Trigonal ScAlSe2Te from first principles

ScAlSe2Te was modelled from SbGaSe2Te (R3m; itself made from Sb2Se2Te by substitution) by replacing Sb by In, then replacing In by Sc, then replacing Ga by Al.

How was it computed?
VASP relaxed the cell in PBE+D3(BJ), with PBE PAW potentials (Al, Sc_sv, Se, Te), a 450 eV cutoff, Gaussian smearing of 0.1 eV.

Computing times, on virtual CPUs of a shared server
Method | k-points | One run
PBE+D3(BJ) (VASP) | 11×11×11 | 2.8 min on 1 CPU
One run is the wall time to compute the 5-atom cell from scratch, at fixed geometry with those k-points, plus any analysis of its bands, orbitals and charges, which differs between methods.

A machine-learned potential finds that this structure, once disturbed, distorts and gains at least 11 meV per atom. Spin-orbit coupling is left out of the properties listed below, though the crystal holds Te.

What does the calculation predict?
Property | PBE+D3(BJ)
Band gap (eV) | 0.52
Formation energy (eV/atom) | −1.043
Volume per atom (Å³) | 24.06
Harmonic-mean electron mass (m_e) | 0.426
Harmonic-mean hole mass (m_e) | 0.40

In PBE+D3(BJ) the gap is indirect; the valence edge is mainly Te p; the conduction edge is mainly Sc d and Al s.

Where are the atoms?
data_ScAlSe2Te
_symmetry_space_group_name_H-M 'R3m'
_symmetry_Int_Tables_number 160
_cell_length_a 3.849
_cell_length_b 3.849
_cell_length_c 28.125
_cell_angle_alpha 90
_cell_angle_beta 90
_cell_angle_gamma 120
loop_
_atom_site_label
_atom_site_fract_x
_atom_site_fract_y
_atom_site_fract_z
Al1 0 0 0.5995
Se1 0 0 0.9935
Se2 0 0 0.772
Sc1 0 0 0.3905
Te1 0 0 0.2154

Sc has 6 Se at 2.60 to 2.85 Å; Al has 3 Se at 2.80 and 3 Te at 2.64 Å.